Relaxed structures: Cr3PtN

The amount of Sn in Cr3PtN was varied, by putting it in place of one Pt atom in cells of 35 and 20 atoms. In each cell the atoms and the lattice relaxed.

Cr3PtN (Pm-3m), not the ground state, relaxed in vdW-DF3-opt1 (Quantum ESPRESSO) (doubtful):
{"group": "Pm-3m", "cell": {"a": 3.801}, "sites": [["Cr", "3c", 0, 0.5, 0.5], ["N", "1b", 0.5, 0.5, 0.5], ["Pt", "1a", 0, 0, 0]]}

Sn substituting for Pt in Cr3PtN (Pm-3m), 14.3% Sn, spin-polarized, relaxed in PBEsol (our DFT code) (doubtful):
{"group": "R-3", "cell": {"a": 14.258, "c": 6.586}, "sites": [["Cr", "9e", 0, 0.5, 0], ["Cr", "18f", 0.0232, 0.9006, 0.3467], ["Cr", "18f", 0.0248, 0.4091, 0.3337], ["Cr", "18f", 0.0749, 0.2233, 0.999], ["N", "3b", 0, 0, 0.5], ["N", "18f", 0.0475, 0.8092, 0.168], ["Pt", "18f", 0.0457, 0.809, 0.6697], ["Sn", "3a", 0, 0, 0]]}

Sn substituting for Pt in Cr3PtN (Pm-3m), 14.3% Sn, spin-polarized, relaxed in r2SCAN (our DFT code) (doubtful):
{"group": "R-3", "cell": {"a": 14.856, "c": 6.867}, "sites": [["Cr", "9e", 0, 0.5, 0], ["Cr", "18f", 0.0292, 0.406, 0.3174], ["Cr", "18f", 0.032, 0.9067, 0.3412], ["Cr", "18f", 0.0724, 0.223, 0.0001], ["N", "3b", 0, 0, 0.5], ["N", "18f", 0.0465, 0.8087, 0.1671], ["Pt", "18f", 0.0491, 0.8118, 0.6729], ["Sn", "3a", 0, 0, 0]]}

Sn substituting for Pt in Cr3PtN (Pm-3m), 25% Sn, not the ground state, relaxed in PBEsol (our DFT code) (doubtful):
{"group": "Im-3m", "cell": {"a": 7.622}, "sites": [["Cr", "24h", 0, 0.2585, 0.2585], ["N", "8c", 0.25, 0.25, 0.25], ["Pt", "6b", 0, 0, 0.5], ["Sn", "2a", 0, 0, 0]]}

Sn substituting for Pt in Cr3PtN (Pm-3m), 25% Sn, not the ground state, relaxed in vdW-DF3-opt1 (Quantum ESPRESSO) (doubtful):
{"group": "Im-3m", "cell": {"a": 7.648}, "sites": [["Cr", "24h", 0, 0.2588, 0.2588], ["N", "8c", 0.25, 0.25, 0.25], ["Pt", "6b", 0, 0, 0.5], ["Sn", "2a", 0, 0, 0]]}

Sn substituting for Pt in Cr3PtN (Pm-3m), 25% Sn, not the ground state, relaxed in r2SCAN (our DFT code) (doubtful):
{"group": "Im-3m", "cell": {"a": 7.663}, "sites": [["Cr", "24h", 0, 0.2592, 0.2592], ["N", "8c", 0.25, 0.25, 0.25], ["Pt", "6b", 0, 0, 0.5], ["Sn", "2a", 0, 0, 0]]}

Sn substituting for Pt in Cr3PtN (Pm-3m), 25% Sn, not the ground state, relaxed in HSE06 (our DFT code) (doubtful):
{"group": "Im-3m", "cell": {"a": 7.615}, "sites": [["Cr", "24h", 0, 0.2585, 0.2585], ["N", "8c", 0.25, 0.25, 0.25], ["Pt", "6b", 0, 0, 0.5], ["Sn", "2a", 0, 0, 0]]}
